Crystal record: Sn7Ge5Pb2 (Cm)

This crystal was derived from Sn7Ge5Si2 (Cm; itself made from Ge by substitution) by replacing Si by Pb.

Method
r2SCAN: meta-GGA DFT (VASP), gave the structure
PET-MAD-S 1.6: machine-learned potential, relaxed for itself

Computing times, on virtual CPUs of a shared Intel Xeon server
Method | k-points | One run
r2SCAN (VASP) | 8×8×3 | not given
r2SCAN (GPAW) | 8×8×3 | 18 min on 8 CPUs
PET-MAD-S 1.6 | n/a | under 1 s on 1 CPU
One run is the wall time to compute the 14-atom cell from scratch, at fixed geometry with those k-points, plus any analysis of its bands, orbitals and charges, which differs between methods.

The density of states is a broadened average over interpolated bands, and can be 20% or more from the value at the Fermi level itself.

Properties
Formation energy (eV/atom): r2SCAN gives 0.088, PET-MAD-S 1.6 gives 0.080
Volume per atom (Å³): r2SCAN gives 31.44, PET-MAD-S 1.6 gives 31.70
Bulk modulus (GPa): PET-MAD-S 1.6 gives 45
Density of states within 0.4 eV of E_F (states/eV per atom): r2SCAN gives 0.10

It has no band gap in r2SCAN. The tight-binding model GFN1-xTB has no result, as it failed a test of convergence.

Stability
At 0 K, PET-MAD-S 1.6 finds no imaginary vibration in a supercell of 56 atoms. In r2SCAN it is unstable against its elements.

Structure
The crystal is monoclinic (Cm). Its primitive cell in POSCAR format:
Sn7Ge5Pb2
1.0
7.4151 -2.2231 -0.0269
7.4151 2.2231 -0.0269
-1.397 0 13.3545
Pb Ge Sn
2 5 7
Direct
0.9899 0.9899 0.9923
0.2601 0.2601 0.7553
0.814 0.814 0.0438
0.5295 0.5295 0.8839
0.4378 0.4378 0.7186
0.8636 0.8636 0.4339
0.103 0.103 0.1689
0.7078 0.7078 0.8721
0.1463 0.1463 0.5676
0.964 0.964 0.612
0.688 0.688 0.4545
0.5731 0.5731 0.2719
0.3941 0.3941 0.3302
0.2792 0.2792 0.1449